Relaxed structures: TaO2

A uniaxial stress strained TaO2 along [100]. Positive strain is tensile. The atoms and the rest of the lattice relaxed, so that the only stress is the imposed one.

TaO2 (P42/mnm), +0.75% uniaxial strain along [100], relaxed in r2SCAN (VASP):
{"group": "Pnnm", "cell": {"a": 4.949, "b": 5.011, "c": 2.849}, "sites": [["O", "4g", 0.2186, 0.7874, 0.5], ["Ta", "2a", 0, 0, 0]]}

TaO2 (P42/mnm), +0.75% uniaxial strain along [100], relaxed in PBEsol (GPAW):
{"group": "Pnnm", "cell": {"a": 4.928, "b": 4.99, "c": 2.857}, "sites": [["O", "4g", 0.2157, 0.7897, 0.5], ["Ta", "2a", 0, 0, 0]]}

TaO2 (P42/mnm), +1.5% uniaxial strain along [100], relaxed in r2SCAN (VASP):
{"group": "Pnnm", "cell": {"a": 4.923, "b": 5.049, "c": 2.847}, "sites": [["O", "4g", 0.2213, 0.7898, 0.5], ["Ta", "2a", 0, 0, 0]]}

TaO2 (P42/mnm), +1.5% uniaxial strain along [100], relaxed in PBEsol (GPAW):
{"group": "Pnnm", "cell": {"a": 4.902, "b": 5.028, "c": 2.853}, "sites": [["O", "4g", 0.2186, 0.7921, 0.5], ["Ta", "2a", 0, 0, 0]]}

TaO2 (P42/mnm), +2.25% uniaxial strain along [100], relaxed in r2SCAN (VASP):
{"group": "Pnnm", "cell": {"a": 4.897, "b": 5.086, "c": 2.844}, "sites": [["O", "4g", 0.2237, 0.7918, 0.5], ["Ta", "2a", 0, 0, 0]]}

TaO2 (P42/mnm), +2.25% uniaxial strain along [100], relaxed in PBEsol (GPAW):
{"group": "Pnnm", "cell": {"a": 4.876, "b": 5.065, "c": 2.85}, "sites": [["O", "4g", 0.2212, 0.7941, 0.5], ["Ta", "2a", 0, 0, 0]]}

TaO2 (P42/mnm), +2.25% uniaxial strain along [100], other dimensions held, relaxed in r2SCAN (VASP):
{"group": "Pnnm", "cell": {"a": 4.974, "b": 5.086, "c": 2.852}, "sites": [["O", "4g", 0.2189, 0.7875, 0.5], ["Ta", "2a", 0, 0, 0]]}

TaO2 (P42/mnm), +2.25% uniaxial strain along [100], other dimensions held, relaxed in PBEsol (GPAW):
{"group": "Pnnm", "cell": {"a": 4.953, "b": 5.065, "c": 2.861}, "sites": [["O", "4g", 0.2165, 0.7901, 0.5], ["Ta", "2a", 0, 0, 0]]}
